Trigonal NbCrN2 from first principles

NbCrN2 was modelled from NbMoN2 (P-3m1; itself made from NbN by substitution) by replacing Mo by Cr.

Method
LDA: plane-wave DFT (VASP), gave the structure
PET-OMat-S: machine-learned potential, relaxed for itself
SCAN: meta-GGA DFT (VASP), relaxed for itself
PBEsol: all-electron DFT (FLEUR), at the LDA geometry

Computing times, on virtual CPUs of a shared server
Method | k-points | One run
LDA (VASP) | 14×14×3 | not given
PBEsol (FLEUR) | 14×14×3 | 5.4 min on 6 CPUs
SCAN (VASP) | 14×14×3 | not given
PET-OMat-S | n/a | under 1 s on 1 CPU
One run is the wall time to compute the 8-atom cell from scratch, at fixed geometry with those k-points, plus any analysis of its bands, orbitals and charges, which differs between methods.

The density of states is a broadened average over interpolated bands, and can be 20% or more from the value at the Fermi level itself. Bulk NbCrN2 was computed with parallel spins. At its relaxed geometry under LDA, one antiparallel start ends within 15 meV per magnetic atom, so the true order is left open. A review of the runs doubts the spin moment per atom, density of states and formation energy from PBE (CP2K), as the run may have ended in a false, metastable or unconverged electronic or spin state.

Properties
Property | Method and value
Formation energy (eV/atom) | LDA gives −1.057, PET-OMat-S gives −0.687
Spin moment per atom (μB) | LDA gives 0.25, SCAN gives 0.66, PBEsol gives 0.30
Volume per atom (Å³) | LDA gives 9.25, PET-OMat-S gives 9.97
Bulk modulus (GPa) | PET-OMat-S gives 267
Density of states at E_F (states/eV per atom) | LDA gives 0.78, SCAN gives 0.42, PBEsol gives 0.68

It has no band gap in LDA, and the states at the Fermi level are mainly Cr d and Nb d. Local-orbital PBE in the program CP2K disagrees on the spin moment per atom, giving 0.00 μB.

Stability
At 0 K, PET-OMat-S finds it unstable, with imaginary vibration in a supercell of 32 atoms (down to 42i cm⁻¹).

Structure
Trigonal, P-3m1 (No. 164), with a = 2.935 Å, c = 9.921 Å
N 1a (0, 0, 0), 1b (0, 0, 1/2), 2d (2/3, 1/3, 0.273)
Nb 2d (1/3, 2/3, 0.137)
Cr 2d (1/3, 2/3, 0.402)